Relaxed structures: Ga3AlAs2Sb2

One point defect at a time was put into Ga3AlAs2Sb2: Ga vacancy (site 2 of 3); As-on-Ga antisite (site 3 of 3); As vacancy (next to 2 Al and 2 Ga). The perfect cell has 32 atoms. Its lattice was held, and the atoms relaxed.

Ga3AlAs2Sb2 (Pmm2), relaxed in PBE (VASP):
{"group": "Pmm2", "cell": {"a": 4.236, "b": 4.239, "c": 11.957}, "sites": [["Al", "1a", 0, 0, 0.5096], ["As", "1c", 0.5, 0, 0.1249], ["As", "1c", 0.5, 0, 0.6242], ["Ga", "1a", 0, 0, 0.0084], ["Ga", "1d", 0.5, 0.5, 0.2415], ["Ga", "1d", 0.5, 0.5, 0.7415], ["Sb", "1b", 0, 0.5, 0.3751], ["Sb", "1b", 0, 0.5, 0.8749]]}

A neutral Ga vacancy (site 2 of 3) in Ga3AlAs2Sb2 (Pmm2), 32-atom cell, relaxed in PBE (VASP):
{"group": "Fmm2", "cell": {"a": 8.479, "b": 16.943, "c": 23.913}, "sites": [["Al", "16e", 0.2458, 0.1208, 0.6178], ["As", "8b", 0.25, 0.25, 0.063], ["As", "8b", 0.25, 0.25, 0.3149], ["As", "8d", 0.2396, 0, 0.0579], ["As", "8d", 0.2453, 0, 0.3113], ["Ga", "4a", 0, 0, 0.2506], ["Ga", "4a", 0, 0, 0.5095], ["Ga", "4a", 0, 0, 0.7548], ["Ga", "8c", 0, 0.2404, 0.0042], ["Ga", "8c", 0, 0.2485, 0.2555], ["Ga", "16e", 0.2453, 0.1225, 0.8722], ["Sb", "8c", 0, 0.0976, 0.9417], ["Sb", "8c", 0, 0.1255, 0.6886], ["Sb", "8c", 0, 0.1264, 0.1852], ["Sb", "8c", 0, 0.1279, 0.4381]]}

A neutral As-on-Ga antisite (site 3 of 3) in Ga3AlAs2Sb2 (Pmm2), 32-atom cell, relaxed in PBE (VASP):
{"group": "Fmm2", "cell": {"a": 8.479, "b": 16.943, "c": 23.913}, "sites": [["Al", "16e", 0.2469, 0.1247, 0.6193], ["As", "4a", 0, 0, 0.2562], ["As", "8b", 0.25, 0.25, 0.0628], ["As", "8b", 0.25, 0.25, 0.3126], ["As", "8d", 0.235, 0, 0.8151], ["As", "8d", 0.2486, 0, 0.5622], ["Ga", "4a", 0, 0, 0.0045], ["Ga", "4a", 0, 0, 0.503], ["Ga", "4a", 0, 0, 0.7538], ["Ga", "8c", 0, 0.2486, 0.2546], ["Ga", "8c", 0, 0.2497, 0.5045], ["Ga", "16e", 0.2472, 0.1256, 0.8715], ["Sb", "8c", 0, 0.1253, 0.4368], ["Sb", "8c", 0, 0.1256, 0.9387], ["Sb", "8c", 0, 0.1259, 0.6877], ["Sb", "8c", 0, 0.1261, 0.1845]]}

A neutral As vacancy (next to 2 Al and 2 Ga) in Ga3AlAs2Sb2 (Pmm2), 32-atom cell, relaxed in PBE (VASP):
31
Lattice="0 -8.4788 0 8.4716 -4.2394 0 0 4.2394 11.9567" pbc="T T T"
Ga 8.433 -8.479 0.124
Ga 4.165 -4.24 0.061
Ga 0.01 0 0.09
As 6.321 -4.24 1.448
As 2.107 -8.479 1.498
As 6.32 -8.479 1.499
As 2.079 -4.24 1.537
Ga 6.403 -10.638 2.906
Ga 2.059 -6.377 2.921
Ga 6.403 -6.32 2.906
Ga 2.059 -2.103 2.921
Sb 4.233 -6.303 4.49
Sb 4.233 -2.177 4.49
Sb 0.028 -6.503 4.63
Sb 0.028 -1.977 4.63
Al 4.786 -8.479 5.84
Al 0.096 -4.24 6.044
Al 4.284 -4.24 6.186
Al 0.35 0 6.615
As 2.129 -4.24 7.484
As 6.421 -4.24 7.537
As 6.506 -8.479 7.563
Ga 1.869 -1.885 8.515
Ga 1.869 1.884 8.515
Ga 6.264 -6.329 8.963
Ga 6.264 -2.151 8.963
Sb 3.99 -6.419 10.323
Sb 3.99 -2.061 10.323
Sb 8.452 -6.347 10.459
Sb 8.452 -2.133 10.459
Ga 4.14 -4.24 11.939
